Relaxed structures: Sc2InN3

Biaxial strain was applied to Sc2InN3 in the (001) plane. Positive strain is tensile. Indices refer to the conventional cell of the ordered crystal (Immm). On the cubic axes of the simpler crystal in which Sc and In aren't told apart, (001) is of the type {110}. The atoms and the rest of the lattice relaxed, so that the only stress is the imposed one.

Sc2InN3 (Immm), relaxed in RPBE (SIESTA):
{"group": "Immm", "cell": {"a": 3.277, "b": 4.628, "c": 9.767}, "sites": [["In", "2a", 0, 0, 0], ["N", "2d", 0, 0.5, 0], ["N", "4j", 0, 0.5, 0.3233], ["Sc", "4i", 0, 0, 0.3327]]}

Sc2InN3 (Immm), -2.4% biaxial strain in the (001) plane, relaxed in PBEsol (VASP):
{"group": "Immm", "cell": {"a": 3.143, "b": 4.43, "c": 9.726}, "sites": [["In", "2a", 0, 0, 0], ["N", "2d", 0, 0.5, 0], ["N", "4j", 0, 0.5, 0.3237], ["Sc", "4i", 0, 0, 0.333]]}

Sc2InN3 (Immm), -2.4% biaxial strain in the (001) plane, relaxed in RPBE (SIESTA):
{"group": "Immm", "cell": {"a": 3.198, "b": 4.517, "c": 9.9}, "sites": [["In", "2a", 0, 0, 0], ["N", "2d", 0, 0.5, 0], ["N", "4j", 0, 0.5, 0.323], ["Sc", "4i", 0, 0, 0.3328]]}

Sc2InN3 (Immm), -1.2% biaxial strain in the (001) plane, relaxed in PBEsol (VASP):
{"group": "Immm", "cell": {"a": 3.181, "b": 4.485, "c": 9.649}, "sites": [["In", "2a", 0, 0, 0], ["N", "2d", 0, 0.5, 0], ["N", "4j", 0, 0.5, 0.3239], ["Sc", "4i", 0, 0, 0.3329]]}

Sc2InN3 (Immm), -1.2% biaxial strain in the (001) plane, relaxed in RPBE (SIESTA):
{"group": "Immm", "cell": {"a": 3.238, "b": 4.573, "c": 9.83}, "sites": [["In", "2a", 0, 0, 0], ["N", "2d", 0, 0.5, 0], ["N", "4j", 0, 0.5, 0.3231], ["Sc", "4i", 0, 0, 0.3327]]}

Sc2InN3 (Immm), +1.2% biaxial strain in the (001) plane, relaxed in PBEsol (VASP):
{"group": "Immm", "cell": {"a": 3.259, "b": 4.594, "c": 9.516}, "sites": [["In", "2a", 0, 0, 0], ["N", "2d", 0, 0.5, 0], ["N", "4j", 0, 0.5, 0.3243], ["Sc", "4i", 0, 0, 0.3328]]}

Sc2InN3 (Immm), +1.2% biaxial strain in the (001) plane, relaxed in RPBE (SIESTA):
{"group": "Immm", "cell": {"a": 3.316, "b": 4.684, "c": 9.709}, "sites": [["In", "2a", 0, 0, 0], ["N", "2d", 0, 0.5, 0], ["N", "4j", 0, 0.5, 0.3234], ["Sc", "4i", 0, 0, 0.3326]]}

Sc2InN3 (Immm), +2.4% biaxial strain in the (001) plane, relaxed in PBEsol (VASP):
{"group": "Immm", "cell": {"a": 3.297, "b": 4.648, "c": 9.46}, "sites": [["In", "2a", 0, 0, 0], ["N", "2d", 0, 0.5, 0], ["N", "4j", 0, 0.5, 0.3244], ["Sc", "4i", 0, 0, 0.3326]]}

Sc2InN3 (Immm), +2.4% biaxial strain in the (001) plane, relaxed in RPBE (SIESTA):
{"group": "Immm", "cell": {"a": 3.356, "b": 4.739, "c": 9.658}, "sites": [["In", "2a", 0, 0, 0], ["N", "2d", 0, 0.5, 0], ["N", "4j", 0, 0.5, 0.3234], ["Sc", "4i", 0, 0, 0.3325]]}

Sc2InN3 (Immm), +2.4% biaxial strain in the (001) plane, other dimensions held, relaxed in PBEsol (VASP):
{"group": "Immm", "cell": {"a": 3.297, "b": 4.648, "c": 9.579}, "sites": [["In", "2a", 0, 0, 0], ["N", "2d", 0, 0.5, 0], ["N", "4j", 0, 0.5, 0.3242], ["Sc", "4i", 0, 0, 0.3326]]}

Sc2InN3 (Immm), +2.4% biaxial strain in the (001) plane, other dimensions held, relaxed in RPBE (SIESTA):
{"group": "Immm", "cell": {"a": 3.356, "b": 4.739, "c": 9.766}, "sites": [["In", "2a", 0, 0, 0], ["N", "2d", 0, 0.5, 0], ["N", "4j", 0, 0.5, 0.3232], ["Sc", "4i", 0, 0, 0.3324]]}
